Relaxed structures: NaBrF2

Hydrostatic pressure was applied to NaBrF2. The atoms and the lattice relaxed at each pressure.

NaBrF2 (R-3m), relaxed in LDA (GPAW):
{"group": "R-3m", "cell": {"a": 3.633, "c": 17.439}, "sites": [["Br", "3b", 0, 0, 0.5], ["F", "6c", 0, 0, 0.3865], ["Na", "3a", 0, 0, 0]]}

NaBrF2 (R-3m), relaxed in SCAN+rVV10 (VASP):
{"group": "R-3m", "cell": {"a": 3.7, "c": 17.543}, "sites": [["Br", "3b", 0, 0, 0.5], ["F", "6c", 0, 0, 0.3867], ["Na", "3a", 0, 0, 0]]}

NaBrF2 (R-3m), relaxed in PBEsol+D3 (SIESTA):
{"group": "R-3m", "cell": {"a": 3.757, "c": 17.619}, "sites": [["Br", "3b", 0, 0, 0.5], ["F", "6c", 0, 0, 0.3864], ["Na", "3a", 0, 0, 0]]}

NaBrF2 (R-3m), at 5 GPa, relaxed in HSE06 (VASP):
{"group": "R-3m", "cell": {"a": 3.563, "c": 17.621}, "sites": [["Br", "3b", 0, 0, 0.5], ["F", "6c", 0, 0, 0.389], ["Na", "3a", 0, 0, 0]]}

NaBrF2 (R-3m), at 5 GPa, relaxed in PBEsol (Quantum ESPRESSO):
{"group": "R-3m", "cell": {"a": 3.545, "c": 17.506}, "sites": [["Br", "3b", 0, 0, 0.5], ["F", "6c", 0, 0, 0.3876], ["Na", "3a", 0, 0, 0]]}

NaBrF2 (R-3m), at 5 GPa, relaxed in r2SCAN (VASP):
{"group": "R-3m", "cell": {"a": 3.541, "c": 17.503}, "sites": [["Br", "3b", 0, 0, 0.5], ["F", "6c", 0, 0, 0.3872], ["Na", "3a", 0, 0, 0]]}

NaBrF2 (R-3m), at 5 GPa, relaxed in LDA (GPAW):
{"group": "R-3m", "cell": {"a": 3.466, "c": 17.295}, "sites": [["Br", "3b", 0, 0, 0.5], ["F", "6c", 0, 0, 0.3866], ["Na", "3a", 0, 0, 0]]}

NaBrF2 (R-3m), at 5 GPa, relaxed in SCAN+rVV10 (VASP):
{"group": "R-3m", "cell": {"a": 3.517, "c": 17.372}, "sites": [["Br", "3b", 0, 0, 0.5], ["F", "6c", 0, 0, 0.3867], ["Na", "3a", 0, 0, 0]]}

NaBrF2 (R-3m), at 5 GPa, relaxed in PBEsol+D3 (SIESTA):
{"group": "R-3m", "cell": {"a": 3.543, "c": 17.497}, "sites": [["Br", "3b", 0, 0, 0.5], ["F", "6c", 0, 0, 0.3868], ["Na", "3a", 0, 0, 0]]}

NaBrF2 (R-3m), at 10 GPa, relaxed in HSE06 (VASP):
{"group": "R-3m", "cell": {"a": 3.434, "c": 17.493}, "sites": [["Br", "3b", 0, 0, 0.5], ["F", "6c", 0, 0, 0.389], ["Na", "3a", 0, 0, 0]]}

NaBrF2 (R-3m), at 10 GPa, relaxed in PBEsol (Quantum ESPRESSO):
{"group": "R-3m", "cell": {"a": 3.415, "c": 17.393}, "sites": [["Br", "3b", 0, 0, 0.5], ["F", "6c", 0, 0, 0.3878], ["Na", "3a", 0, 0, 0]]}

NaBrF2 (R-3m), at 10 GPa, relaxed in r2SCAN (VASP):
{"group": "R-3m", "cell": {"a": 3.42, "c": 17.383}, "sites": [["Br", "3b", 0, 0, 0.5], ["F", "6c", 0, 0, 0.3874], ["Na", "3a", 0, 0, 0]]}

NaBrF2 (R-3m), at 10 GPa, relaxed in LDA (GPAW):
{"group": "R-3m", "cell": {"a": 3.358, "c": 17.212}, "sites": [["Br", "3b", 0, 0, 0.5], ["F", "6c", 0, 0, 0.3869], ["Na", "3a", 0, 0, 0]]}

NaBrF2 (R-3m), at 10 GPa, relaxed in SCAN+rVV10 (VASP):
{"group": "R-3m", "cell": {"a": 3.406, "c": 17.262}, "sites": [["Br", "3b", 0, 0, 0.5], ["F", "6c", 0, 0, 0.3869], ["Na", "3a", 0, 0, 0]]}

NaBrF2 (R-3m), at 10 GPa, relaxed in PBEsol+D3 (SIESTA):
{"group": "R-3m", "cell": {"a": 3.415, "c": 17.416}, "sites": [["Br", "3b", 0, 0, 0.5], ["F", "6c", 0, 0, 0.3872], ["Na", "3a", 0, 0, 0]]}

NaBrF2 (R-3m), at 15 GPa, relaxed in HSE06 (VASP):
{"group": "R-3m", "cell": {"a": 3.34, "c": 17.405}, "sites": [["Br", "3b", 0, 0, 0.5], ["F", "6c", 0, 0, 0.3892], ["Na", "3a", 0, 0, 0]]}

NaBrF2 (R-3m), at 15 GPa, relaxed in PBEsol (Quantum ESPRESSO):
{"group": "R-3m", "cell": {"a": 3.322, "c": 17.318}, "sites": [["Br", "3b", 0, 0, 0.5], ["F", "6c", 0, 0, 0.3881], ["Na", "3a", 0, 0, 0]]}

NaBrF2 (R-3m), at 15 GPa, relaxed in r2SCAN (VASP):
{"group": "R-3m", "cell": {"a": 3.336, "c": 17.277}, "sites": [["Br", "3b", 0, 0, 0.5], ["F", "6c", 0, 0, 0.3875], ["Na", "3a", 0, 0, 0]]}

NaBrF2 (R-3m), at 15 GPa, relaxed in LDA (GPAW):
{"group": "R-3m", "cell": {"a": 3.277, "c": 17.153}, "sites": [["Br", "3b", 0, 0, 0.5], ["F", "6c", 0, 0, 0.3873], ["Na", "3a", 0, 0, 0]]}

NaBrF2 (R-3m), at 15 GPa, relaxed in SCAN+rVV10 (VASP):
{"group": "R-3m", "cell": {"a": 3.32, "c": 17.193}, "sites": [["Br", "3b", 0, 0, 0.5], ["F", "6c", 0, 0, 0.3873], ["Na", "3a", 0, 0, 0]]}

NaBrF2 (R-3m), at 15 GPa, relaxed in PBEsol+D3 (SIESTA):
{"group": "R-3m", "cell": {"a": 3.317, "c": 17.393}, "sites": [["Br", "3b", 0, 0, 0.5], ["F", "6c", 0, 0, 0.3878], ["Na", "3a", 0, 0, 0]]}
